Crystal record: Ti2TaNbO8 (Pnc2)

Ti2TaNbO8 was derived from Al2TaNbO8 (Pnc2; itself made from AlTaO4 by substitution) by replacing Al by Ti.

Method
VASP relaxed the cell in PBEsol, with PBE PAW potentials (O, Ti_sv, Nb_sv, Ta_pv), a 520 eV cutoff, Gaussian smearing of 0.1 eV. A copy was also relaxed with the machine-learned potential MACE-MPA-0.

Computing times, on virtual CPUs of a shared server
Method | k-points | One run
PBEsol (VASP) | 7×7×3 | 3.3 min on 16 CPUs
MACE-MPA-0 | n/a | 1.1 s on 1 CPU
One run is the wall time to compute the 24-atom cell from scratch, at fixed geometry with those k-points, plus any analysis of its bands, orbitals and charges, which differs between methods.

The density of states is a broadened average over interpolated bands, and can be 20% or more from the value at the Fermi level itself. The orbitals' densities at the program's own Fermi level add up to more than the PBEsol density of states. Two such values in three are over 10% too low, and some by half. PBEsol often misses the gap of magnetic compounds like this one. Bulk Ti2TaNbO8 was computed with parallel spins. At its relaxed geometry under PBEsol, one antiparallel start ends within 15 meV per magnetic atom, so the true order is left open.

Structure
Orthorhombic, Pnc2 (No. 30), with a = 4.925 Å, b = 4.549 Å, c = 11.632 Å
O 4c (0.334, 0.257, 0.0613), 4c (0.164, 0.757, 0.4398), 4c (0.179, 0.731, 0.1902), 4c (0.326, 0.227, 0.3089)
Ti 2a (0, 0, 0.5641), 2b (1/2, 0, 0.4358)
Nb 2a (0, 0, 0.8240)
Ta 2b (1/2, 0, 0.1757)

Stability
At 0 K, MACE-MPA-0 finds no imaginary vibration at the zone centre.

Properties
Property | PBEsol | MACE-MPA-0
Formation energy (eV/atom) | −2.922 | −2.961
Spin moment per atom (μB) | 0.12 | n/a
Volume per atom (Å³) | 10.86 | 11.35
Bulk modulus (GPa) | n/a | 207
Density of states within 0.4 eV of E_F (states/eV per atom) | 0.51 | n/a

It has no band gap in PBEsol, and the states at the Fermi level are mainly Ti d and Nb d.